Relaxed structures: CuIn3

The crystal structure of CuIn3 was changed from P3m1 to Pm-3m or P63/mmc. The composition was held, and the atoms and the lattice relaxed within each structure's symmetry.

CuIn3 (P3m1), unstable to distortion according to a learned potential, relaxed in r2SCAN (VASP):
{"group": "P3m1", "cell": {"a": 3.331, "c": 27.822}, "sites": [["Cu", "1a", 0, 0, 0.1772], ["Cu", "1a", 0, 0, 0.5081], ["Cu", "1a", 0, 0, 0.6469], ["In", "1a", 0, 0, 0.0125], ["In", "1a", 0, 0, 0.3423], ["In", "1a", 0, 0, 0.8131], ["In", "1b", "1/3", "2/3", 0.1081], ["In", "1b", "1/3", "2/3", 0.4389], ["In", "1b", "1/3", "2/3", 0.7166], ["In", "1c", "2/3", "1/3", 0.2463], ["In", "1c", "2/3", "1/3", 0.5774], ["In", "1c", "2/3", "1/3", 0.9126]]}

CuIn3 (P3m1), unstable to distortion according to a learned potential, relaxed in PBEsol (VASP):
{"group": "P3m1", "cell": {"a": 3.293, "c": 27.691}, "sites": [["Cu", "1a", 0, 0, 0.1766], ["Cu", "1a", 0, 0, 0.5085], ["Cu", "1a", 0, 0, 0.6475], ["In", "1a", 0, 0, 0.0114], ["In", "1a", 0, 0, 0.3422], ["In", "1a", 0, 0, 0.8139], ["In", "1b", "1/3", "2/3", 0.107], ["In", "1b", "1/3", "2/3", 0.4388], ["In", "1b", "1/3", "2/3", 0.7175], ["In", "1c", "2/3", "1/3", 0.2461], ["In", "1c", "2/3", "1/3", 0.5779], ["In", "1c", "2/3", "1/3", 0.9125]]}

CuIn3 (Pm-3m), unstable to distortion according to a learned potential, relaxed in r2SCAN (VASP):
{"group": "Pm-3m", "cell": {"a": 4.428}, "sites": [["Cu", "1a", 0, 0, 0], ["In", "3c", 0, 0.5, 0.5]]}

CuIn3 (Pm-3m), unstable to distortion according to a learned potential, relaxed in PBEsol (VASP):
{"group": "Pm-3m", "cell": {"a": 4.394}, "sites": [["Cu", "1a", 0, 0, 0], ["In", "3c", 0, 0.5, 0.5]]}

CuIn3 (P63/mmc), unstable to distortion according to a learned potential, relaxed in r2SCAN (VASP):
{"group": "P6_3/mmc", "cell": {"a": 7.001, "c": 4.297}, "sites": [["Cu", "2d", "1/3", "2/3", 0.75], ["In", "6h", 0.1825, 0.365, 0.25]]}
